Relaxed structures: Y5Ru4Ga

Films of Y5Ru4Ga were cut with (110) or (101) faces. Each has the bulk's composition, and bare surfaces. Indices refer to the conventional cell of the ordered crystal (P4/mmm). On the cubic axes of the simpler crystal in which Ga and Ru aren't told apart, (110) is of the type {110} and (101) is of the type {510}. The in-plane lattice was held at the bulk's, and all atoms relaxed.

Y5Ru4Ga (P4/mmm), relaxed in PBEsol:
{"group": "P4/mmm", "cell": {"a": 3.39, "c": 17.012}, "sites": [["Ga", "1d", 0.5, 0.5, 0.5], ["Ru", "2h", 0.5, 0.5, 0.0993], ["Ru", "2h", 0.5, 0.5, 0.297], ["Y", "1a", 0, 0, 0], ["Y", "2g", 0, 0, 0.1956], ["Y", "2g", 0, 0, 0.3896]]}

The (110) surface of Y5Ru4Ga (P4/mmm), 9.6 Å film, relaxed in r2SCAN:
40
Lattice="17.197 0 0 0 4.849 0 0 0 20.1919" pbc="T T F"
Y 6.681 2.424 6.291
Y 10.516 2.424 6.291
Ga 8.599 0 6.511
Y 0 2.424 6.537
Y 3.37 2.424 6.522
Y 13.827 2.424 6.522
Ru 1.696 0 6.683
Ru 5.107 0 6.658
Ru 12.09 0 6.658
Ru 15.501 0 6.683
Ga 8.599 2.424 8.667
Ru 5.172 2.424 8.806
Ru 12.025 2.424 8.806
Y 0 0 8.921
Y 3.398 0 8.924
Y 6.724 0 8.894
Y 10.473 0 8.894
Y 13.8 0 8.924
Ru 1.707 2.424 8.866
Ru 15.49 2.424 8.866
Ru 1.707 0 11.326
Ru 15.49 0 11.326
Y 0 2.424 11.271
Y 3.398 2.424 11.268
Y 6.724 2.424 11.298
Y 10.473 2.424 11.298
Y 13.8 2.424 11.268
Ru 5.172 0 11.385
Ru 12.025 0 11.385
Ga 8.599 0 11.525
Ru 1.696 2.424 13.509
Ru 5.107 2.424 13.534
Ru 12.09 2.424 13.534
Ru 15.501 2.424 13.509
Y 0 0 13.655
Y 3.37 0 13.67
Y 13.827 0 13.67
Ga 8.599 2.424 13.681
Y 6.681 0 13.901
Y 10.516 0 13.901

The (110) surface of Y5Ru4Ga (P4/mmm), 9.6 Å film, relaxed in PBEsol:
40
Lattice="17.0113 0 0 0 4.7943 0 0 0 20.1919" pbc="T T F"
Y 6.604 2.397 6.316
Y 10.407 2.397 6.316
Ga 8.506 0 6.548
Y 3.333 2.397 6.547
Y 13.678 2.397 6.547
Y 0 2.397 6.558
Ru 5.059 0 6.718
Ru 11.952 0 6.718
Ru 1.676 0 6.756
Ru 15.335 0 6.756
Ga 8.506 2.397 8.675
Ru 5.127 2.397 8.804
Ru 11.884 2.397 8.804
Y 0 0 8.945
Y 3.369 0 8.945
Y 6.666 0 8.914
Y 10.345 0 8.914
Y 13.642 0 8.945
Ru 1.694 2.397 8.864
Ru 15.318 2.397 8.864
Y 0 2.397 11.246
Y 3.369 2.397 11.246
Y 13.642 2.397 11.246
Ru 1.694 0 11.328
Ru 15.318 0 11.328
Y 6.666 2.397 11.277
Y 10.345 2.397 11.277
Ru 5.127 0 11.388
Ru 11.884 0 11.388
Ga 8.506 0 11.517
Ru 1.676 2.397 13.436
Ru 15.335 2.397 13.436
Ru 5.059 2.397 13.474
Ru 11.952 2.397 13.474
Y 0 0 13.634
Y 3.333 0 13.645
Y 13.678 0 13.645
Ga 8.506 2.397 13.644
Y 6.604 0 13.876
Y 10.407 0 13.876

The (101) surface of Y5Ru4Ga (P4/mmm), 13.3 Å film, relaxed in r2SCAN:
40
Lattice="17.5355 0 0 0 3.4288 0 0 0 25.6396" pbc="T T F"
Y 9.951 0 6.656
Ga 7.324 1.714 6.787
Ru 1.361 1.714 6.899
Y 13.465 0 7.271
Ru 4.922 1.714 7.296
Y 16.971 0 7.765
Y 2.779 0 8.427
Ru 11.467 1.714 8.369
Y 6.097 0 9.026
Ru 14.81 1.714 9.045
Ru 0.662 1.714 9.769
Y 9.608 0 9.883
Ru 4.104 1.714 10.44
Y 12.879 0 10.541
Y 16.182 0 11.128
Ga 7.409 1.714 11.282
Y 1.948 0 11.736
Ru 10.861 1.714 11.841
Y 5.18 0 12.397
Ru 14.2 1.714 12.525
Ru 17.523 1.714 13.115
Y 9.007 0 13.243
Ru 3.326 1.714 13.799
Y 12.239 0 13.904
Ga 6.778 1.714 14.357
Y 15.541 0 14.512
Y 1.308 0 15.098
Ru 10.083 1.714 15.2
Y 4.578 0 15.756
Ru 13.525 1.714 15.871
Y 8.09 0 16.614
Ru 16.913 1.714 16.595
Y 11.408 0 17.212
Ru 2.72 1.714 17.271
Y 14.751 0 17.875
Ru 9.265 1.714 18.344
Y 0.722 0 18.369
Ru 12.826 1.714 18.74
Ga 6.862 1.714 18.852
Y 4.236 0 18.984

The (101) surface of Y5Ru4Ga (P4/mmm), 13.3 Å film, relaxed in PBEsol:
40
Lattice="17.3459 0 0 0 3.3901 0 0 0 25.6396" pbc="T T F"
Y 9.863 0 6.712
Ga 7.246 1.695 6.834
Ru 1.357 1.695 7.004
Y 13.331 0 7.304
Ru 4.852 1.695 7.394
Y 16.772 0 7.81
Ru 11.356 1.695 8.409
Y 2.77 0 8.511
Y 6.064 0 9.073
Ru 14.646 1.695 9.079
Ru 0.65 1.695 9.807
Y 9.491 0 9.902
Ru 4.084 1.695 10.482
Y 12.739 0 10.553
Y 16.004 0 11.145
Ga 7.322 1.695 11.289
Y 1.933 0 11.758
Ru 10.74 1.695 11.838
Y 5.138 0 12.418
Ru 14.042 1.695 12.526
Ru 17.337 1.695 13.114
Y 8.895 0 13.221
Ru 3.294 1.695 13.801
Y 12.101 0 13.882
Ga 6.712 1.695 14.35
Y 15.376 0 14.495
Y 1.295 0 15.087
Ru 9.949 1.695 15.158
Y 4.542 0 15.737
Ru 13.383 1.695 15.833
Y 7.97 0 16.566
Ru 16.733 1.695 16.561
Y 11.263 0 17.129
Ru 2.677 1.695 17.23
Y 14.607 0 17.83
Ru 9.181 1.695 18.246
Y 0.702 0 18.336
Ru 12.676 1.695 18.636
Ga 6.787 1.695 18.806
Y 4.171 0 18.928
